Relaxed structures: Sr2AlNbO6

A uniaxial stress strained Sr2AlNbO6 along [110]. Positive strain is tensile. Indices refer to the conventional cell of the ordered crystal (I4/m). On the cubic axes of the simpler crystal in which Al and Nb aren't told apart, [110] is of the type <100>. The atoms and the rest of the lattice relaxed, so that the only stress is the imposed one.

Sr2AlNbO6 (I4/m), -2.4% uniaxial strain along [110], relaxed in PBEsol:
{"group": "C2/m", "cell": {"a": 7.572, "b": 7.837, "c": 5.432, "beta": 134.13}, "sites": [["Al", "2a", 0, 0, 0], ["Nb", "2b", 0, 0.5, 0], ["O", "4g", 0, 0.2466, 0], ["O", "4i", 0.2212, 0, 0.9554], ["O", "4i", 0.2316, 0.5, 0.5071], ["Sr", "4h", 0, 0.249, 0.5]]}

Sr2AlNbO6 (I4/m), -1.2% uniaxial strain along [110], relaxed in PBEsol:
{"group": "C2/m", "cell": {"a": 7.666, "b": 7.805, "c": 5.459, "beta": 134.57}, "sites": [["Al", "2a", 0, 0, 0], ["Nb", "2b", 0, 0.5, 0], ["O", "4g", 0, 0.2461, 0], ["O", "4i", 0.2262, 0, 0.9633], ["O", "4i", 0.2358, 0.5, 0.508], ["Sr", "4h", 0, 0.2496, 0.5]]}

Sr2AlNbO6 (I4/m), +1.2% uniaxial strain along [110], relaxed in PBEsol:
{"group": "C2/m", "cell": {"a": 7.739, "b": 7.747, "c": 5.512, "beta": 134.58}, "sites": [["Al", "2a", 0, 0, 0], ["Nb", "2b", 0, 0.5, 0], ["O", "4g", 0, 0.2452, 0], ["O", "4i", 0.2349, 0, 0.9794], ["O", "4i", 0.243, 0.5, 0.5065], ["Sr", "4h", 0, 0.2497, 0.5]]}

Sr2AlNbO6 (I4/m), +2.4% uniaxial strain along [110], relaxed in PBEsol:
{"group": "C2/m", "cell": {"a": 7.719, "b": 7.722, "c": 5.537, "beta": 134.16}, "sites": [["Al", "2a", 0, 0, 0], ["Nb", "2b", 0, 0.5, 0], ["O", "4g", 0, 0.2449, 0], ["O", "4i", 0.2371, 0, 0.9845], ["O", "4i", 0.2444, 0.5, 0.5039], ["Sr", "4h", 0, 0.2496, 0.5]]}

Sr2AlNbO6 (I4/m), +2.4% uniaxial strain along [110], other dimensions held, relaxed in PBEsol:
{"group": "C2/m", "cell": {"a": 7.759, "b": 7.774, "c": 5.552, "beta": 134.32}, "sites": [["Al", "2a", 0, 0, 0], ["Nb", "2b", 0, 0.5, 0], ["O", "4g", 0, 0.2454, 0], ["O", "4i", 0.2407, 0, 0.4959], ["O", "4i", 0.2475, 0.5, 0.9854], ["Sr", "4h", 0, 0.2503, 0.5]]}
